Ti4TaC5 (R-3m)

This crystal was modelled from Ti4MoC5 (R-3m; itself made from Zr4MoC5 by substitution) by replacing Mo by Ta.

The geometry is from PBE (VASP, 520 eV cutoff) under symmetry constraints. Values from the machine-learned potential PET-OMat-S follow a separate relaxation.

Computing times, on virtual CPUs of a shared server
Method | k-points | One run
PBE (VASP) | 12×12×12 | 2.8 min on 6 CPUs
LAK (VASP) | 12×12×12 | 6.9 min on 12 CPUs
PET-OMat-S | n/a | under 1 s on 1 CPU
One run is the wall time to compute the 10-atom cell from scratch, at fixed geometry with those k-points, plus any analysis of its bands, orbitals and charges, which differs between methods.

The density of states is a broadened average over interpolated bands, and can be 20% or more from the value at the Fermi level itself. The formation energy's elemental references include diamond-cubic C.

The crystal is trigonal (R-3m). Its primitive cell in POSCAR format:
Ti4TaC5
1.0
0 -2.6782 -1.5463
0 2.6782 -1.5463
12.5745 0.8927 1.5463
C Ti Ta
5 4 1
Direct
0.2011 0.6005 0.8016
0 0 0
0.7989 0.3995 0.1984
0.4019 0.201 0.6029
0.5981 0.799 0.3971
0.1967 0.0984 0.2951
0.3989 0.6995 0.0984
0.6011 0.3005 0.9016
0.8033 0.9016 0.7049
0 0.5 0.5

Formation energy (eV/atom): PBE gives −0.868, PET-OMat-S gives −0.854
Volume per atom (Å³): PBE gives 10.41, PET-OMat-S gives 10.43
Bulk modulus (GPa): PET-OMat-S gives 258
Density of states at E_F (states/eV per atom): PBE gives 0.23

It has no band gap in PBE, and the states at the Fermi level are mainly Ti d and C p. The tight-binding model GFN1-xTB disagrees on the volume per atom, giving 9.35 Å³.

At 0 K, PET-OMat-S finds no imaginary vibration in a supercell of 40 atoms.